Magnetic moments of Sr3VMn2O9 (R-3m)

The starting structure is that of BaMnO3 (R-3m), with the Mn on one of its sites replaced by V, and Ba replaced by Sr.

Method
VASP relaxed the atoms and the lattice in PBE+U, with PBE PAW potentials (O, V_pv, Mn_pv, Sr_sv), a 520 eV cutoff, Gaussian smearing of 0.05 eV, U = 3.25 eV on V d, U = 3.9 eV on Mn d and 5×5×5 k-points along the computed cell's own vectors. r2SCAN was run once at that geometry, with no U, from the same starting spins. The spins are collinear and spin–orbit coupling is left out, so no moment has an orbital part. An atom's moment is the part within a sphere round it, so the atoms' moments needn't add up to the cell's. In a test, such moments on V to Ni lay typically 0.2 to 0.4 μB from measured ordered moments. In a test, a search of spin orders like the one below ended with antiparallel spins for three in four known antiferromagnets, and with parallel ones for seven in eight ferromagnets.

Computing times, on virtual CPUs of a shared server
Method | k-points | Work | Runs | Total CPU time
PBE+U (VASP) | 5×5×5 | 1 cell of 15 atoms, relaxed | 5 | 80 min
r2SCAN (VASP) | 5×5×5 | 1 cell of 15 atoms, fixed geometry | 1 | 36 min
A total includes any relaxation, mostly from another method's geometry, and further runs for band edges, spin states, other properties or references, whose cells and meshes can differ.

A machine-learned potential finds that the relaxed structure, once disturbed, distorts and gains about 15 meV per atom or more. In a metal, r2SCAN tends to overstate moments. The PBE+U formation energy is against the pure elements, each relaxed by the same method but with no U on V or Mn. It includes the fitted corrections of Wang et al. (2021) that the Materials Project uses: −0.687 eV for each O, −1.700 eV for each V and −1.668 eV for each Mn. In a test on known compounds, such values lay typically 0.05 eV per atom from measured enthalpies, and over 0.18 in one case of ten. It doesn't show whether the crystal is stable against other compounds.

Structure
The crystal is trigonal, R-3m (No. 166, hexagonal axes), with a = 5.585 Å, c = 21.287 Å. These and the sites are of the conventional cell, and the computed one has 15 atoms.

Element | Site | Position | Spin moment in PBE+U (μB) | Spin moment in r2SCAN (μB)
O | 9e | 0, 1/2, 0 | −0.01 | 0.07
O | 18h | 0.1782, 0.3564, 0.1117 | −0.04 | −0.01
V | 3b | 0, 0, 1/2 | 0.07 | 0.13
Mn | 6c | 0, 0, 0.3805 | 3.51 | 3.24
Sr | 6c | 0, 0, 0.2201 | 0.00 | 0.00
Sr | 3a | 0, 0, 0 | 0.00 | 0.00

Results
Net spin moment of the 15-atom cell: PBE+U gives 7.00 μB, r2SCAN gives 7.00 μB
Formation energy: PBE+U gives −2.586 eV/atom
Volume: PBE+U gives 12.78 Å³ per atom

In PBE+U the state given has parallel spins, and no gap or one of under 0.1 eV. Its spins started with sizes of 3 μB on V and 5 μB on Mn. The crystal was first relaxed from a start with parallel spins, and one other pattern of signs was then tried at that geometry. The first state is the one given. The other had antiparallel spins that cancel, and lay 266 meV per atom of Mn above it. An order that wasn't tried may lie lower. The relaxation kept the symmetry of the atoms and their starting spins. Any distortions of under 0.02 Å were then averaged out.